Nb4CN3 (Pmn21)

Nb4CN3 was derived from Nb4CN3 (Pmm2; itself made from NbN by substitution) by rearranging the C and N atoms into a pattern of space group Pmn21.

Method
Structure relaxed by PBE in the program Quantum ESPRESSO. Relaxed separately: the machine-learned potential PET-MAD-S 1.6.

Computing times, on virtual CPUs of a shared server
Method | k-points | One run
PBE (Quantum ESPRESSO) | 11×3×6 | 7.6 min on 8 CPUs
r2SCAN (VASP) | 11×3×6 | not given
PET-MAD-S 1.6 | n/a | under 1 s on 1 CPU
One run is the wall time to compute the 16-atom cell from scratch, at fixed geometry with those k-points, plus any analysis of its bands, orbitals and charges, which differs between methods.

The density of states is a broadened average over interpolated bands, and can be 20% or more from the value at the Fermi level itself. The formation energy's elemental references include diamond-cubic C.

Structure
The crystal is orthorhombic (Pmn21). Its primitive cell in extended XYZ format, in Å:
16
Lattice="3.0129 0 0 0 0 -11.0324 0 5.212 0" pbc="T T T"
C 0 0.013 -6.9
C 1.506 2.619 -9.667
N 0 0.019 -4.132
N 0 5.21 -9.676
N 0 5.212 -1.398
N 1.506 2.604 -6.891
N 1.506 2.606 -4.137
N 1.506 2.625 -1.403
Nb 1.506 4.348 -11.026
Nb 0 3.476 -8.3
Nb 1.506 4.359 -5.562
Nb 0 3.481 -2.776
Nb 0 1.753 -11.005
Nb 1.506 0.87 -8.267
Nb 0 1.742 -5.541
Nb 1.506 0.875 -2.759

Properties
Formation energy (eV/atom): PBE gives −1.008, PET-MAD-S 1.6 gives −1.173
Volume per atom (Å³): PBE gives 10.83, PET-MAD-S 1.6 gives 10.86
Bulk modulus (GPa): PET-MAD-S 1.6 gives 267
Density of states within 0.4 eV of E_F (states/eV per atom): PBE gives 0.32

It has no band gap in PBE, and the states at the Fermi level are mainly Nb d.

Stability
At 0 K, PET-MAD-S 1.6 finds no imaginary vibration in a supercell of 64 atoms. In PBE another ordering, of space group C2/m, lies 3 meV/atom lower.